Relaxed structures: Ba3C

One point defect at a time was put into Ba3C: Ba vacancy; H interstitial. The perfect cell has 24 atoms. Its lattice was held, and the atoms relaxed.

Ba3C (P-31m), relaxed in PBE (Quantum ESPRESSO):
{"group": "P-31m", "cell": {"a": 7.746, "c": 7.319}, "sites": [["Ba", "6k", 0, 0.2729, 0.2499], ["C", "1a", 0, 0, 0], ["C", "1b", 0, 0, 0.5]]}

A neutral Ba vacancy in Ba3C (P-31m), 24-atom cell, relaxed in PBE (Quantum ESPRESSO):
23
Lattice="7.746 0 7.3193 -3.873 6.7082 7.3193 -3.873 -6.7082 7.3193" pbc="T T T"
C -0.006 0.011 3.709
Ba 1.058 -1.833 5.45
Ba -2.11 -0.01 5.494
Ba 1.064 1.823 5.494
C -0.019 0.032 7.334
Ba -1.066 -1.812 9.115
Ba 2.102 0.017 9.115
Ba -1.058 1.832 9.189
C 0.031 -0.055 10.976
Ba 1.109 -1.92 12.818
Ba -2.041 -0.099 12.808
Ba -6.483 1.451 12.814
Ba 1.106 1.718 12.808
Ba 1.985 6.34 12.814
C 0.056 -0.097 14.58
C 3.71 -6.426 14.833
Ba -5.712 0.077 16.432
Ba -1.135 1.966 16.428
Ba 2.79 4.985 16.432
Ba 2.722 -4.715 16.485
Ba -1.077 -1.741 16.532
Ba 2.046 0.062 16.532
C -0.159 0.276 18.113

A neutral H interstitial in Ba3C (P-31m), 24-atom cell, relaxed in PBE (Quantum ESPRESSO):
{"group": "R3m", "cell": {"a": 13.416, "c": 21.958}, "sites": [["Ba", "9b", 0.091, 0.182, 0.9204], ["Ba", "9b", 0.0911, 0.1823, 0.2534], ["Ba", "9b", 0.0924, 0.1848, 0.5862], ["Ba", "9b", 0.1818, 0.0909, 0.4204], ["Ba", "9b", 0.1825, 0.0912, 0.0869], ["Ba", "9b", 0.1932, 0.0966, 0.7577], ["C", "3a", 0, 0, 0.0021], ["C", "3a", 0, 0, 0.17], ["C", "3a", 0, 0, 0.3377], ["C", "3a", 0, 0, 0.5065], ["C", "3a", 0, 0, 0.6674], ["C", "3a", 0, 0, 0.8332], ["H", "3a", 0, 0, 0.7188]]}
